Relaxed structures: RbDyO2

In RbDyO2, one Dy atom in 7 was replaced by Ca, La or Hf. All runs used one cell of 28 atoms, in which the atoms and the lattice relaxed.

Ca substituting for Dy in RbDyO2 (R-3m), 1 in 7, spin-polarized, relaxed in PBEsol:
{"group": "R-3", "cell": {"a": 9.141, "c": 19.279}, "sites": [["Ca", "3b", 0, 0, 0.5], ["Dy", "18f", 0.0491, 0.2403, 0.1667], ["O", "6c", 0, 0, 0.2244], ["O", "18f", 0.0461, 0.2377, 0.8922], ["O", "18f", 0.0507, 0.2507, 0.4404], ["Rb", "3a", 0, 0, 0], ["Rb", "18f", 0.0495, 0.2359, 0.6657]]}

La substituting for Dy in RbDyO2 (R-3m), 1 in 7, spin-polarized, relaxed in PBEsol:
{"group": "R-3", "cell": {"a": 9.253, "c": 19.341}, "sites": [["Dy", "18f", 0.0448, 0.2348, 0.1667], ["La", "3b", 0, 0, 0.5], ["O", "6c", 0, 0, 0.2255], ["O", "18f", 0.046, 0.2369, 0.8922], ["O", "18f", 0.0507, 0.2503, 0.4401], ["Rb", "3a", 0, 0, 0], ["Rb", "18f", 0.0497, 0.2395, 0.6675]]}

Hf substituting for Dy in RbDyO2 (R-3m), 1 in 7, spin-polarized, relaxed in PBEsol:
{"group": "R-3", "cell": {"a": 9.116, "c": 19.319}, "sites": [["Dy", "18f", 0.0478, 0.8098, 0.6666], ["Hf", "3a", 0, 0, 0], ["O", "6c", 0, 0, 0.2728], ["O", "18f", 0.0426, 0.8254, 0.9421], ["O", "18f", 0.0496, 0.8102, 0.393], ["Rb", "3b", 0, 0, 0.5], ["Rb", "18f", 0.0454, 0.8072, 0.1662]]}
